Relaxed structures: Ni4AuGa3

In Ni4AuGa3, every Ga atom was replaced by In or Sn. Each began in the structure of Ni4AuGa3, and the atoms and the lattice relaxed within its symmetry.

Ni4AuIn3 (P4/mmm), relaxed in PBEsol:
{"group": "P4/mmm", "cell": {"a": 4.31, "c": 6.242}, "sites": [["Au", "1a", 0, 0, 0], ["In", "1b", 0, 0, 0.5], ["In", "1c", 0.5, 0.5, 0], ["In", "1d", 0.5, 0.5, 0.5], ["Ni", "4i", 0, 0.5, 0.2519]]}

Ni4AuIn3 (P4/mmm), relaxed in r2SCAN+rVV10:
{"group": "P4/mmm", "cell": {"a": 4.313, "c": 6.239}, "sites": [["Au", "1a", 0, 0, 0], ["In", "1b", 0, 0, 0.5], ["In", "1c", 0.5, 0.5, 0], ["In", "1d", 0.5, 0.5, 0.5], ["Ni", "4i", 0, 0.5, 0.2523]]}

Ni4AuSn3 (P4/mmm), unstable to distortion according to a learned potential, relaxed in PBEsol:
{"group": "P4/mmm", "cell": {"a": 4.392, "c": 6.142}, "sites": [["Au", "1a", 0, 0, 0], ["Ni", "4i", 0, 0.5, 0.2583], ["Sn", "1b", 0, 0, 0.5], ["Sn", "1c", 0.5, 0.5, 0], ["Sn", "1d", 0.5, 0.5, 0.5]]}

Ni4AuSn3 (P4/mmm), unstable to distortion according to a learned potential, relaxed in r2SCAN+rVV10:
{"group": "P4/mmm", "cell": {"a": 4.386, "c": 6.137}, "sites": [["Au", "1a", 0, 0, 0], ["Ni", "4i", 0, 0.5, 0.2622], ["Sn", "1b", 0, 0, 0.5], ["Sn", "1c", 0.5, 0.5, 0], ["Sn", "1d", 0.5, 0.5, 0.5]]}

Ni4AuSn3 (P4/mmm), held on the lattice of Ni4AuGa3, relaxed in r2SCAN:
{"group": "P4/mmm", "cell": {"a": 3.937, "c": 6.421}, "sites": [["Au", "1a", 0, 0, 0], ["Ni", "4i", 0, 0.5, 0.2571], ["Sn", "1b", 0, 0, 0.5], ["Sn", "1c", 0.5, 0.5, 0], ["Sn", "1d", 0.5, 0.5, 0.5]]}

Ni4AuSn3 (P4/mmm), held on the lattice of Ni4AuGa3, relaxed in PBEsol:
{"group": "P4/mmm", "cell": {"a": 3.938, "c": 6.362}, "sites": [["Au", "1a", 0, 0, 0], ["Ni", "4i", 0, 0.5, 0.2568], ["Sn", "1b", 0, 0, 0.5], ["Sn", "1c", 0.5, 0.5, 0], ["Sn", "1d", 0.5, 0.5, 0.5]]}

Ni4AuSn3 (P4/mmm), held on the lattice of Ni4AuGa3, relaxed in r2SCAN+rVV10:
{"group": "P4/mmm", "cell": {"a": 3.921, "c": 6.402}, "sites": [["Au", "1a", 0, 0, 0], ["Ni", "4i", 0, 0.5, 0.2569], ["Sn", "1b", 0, 0, 0.5], ["Sn", "1c", 0.5, 0.5, 0], ["Sn", "1d", 0.5, 0.5, 0.5]]}
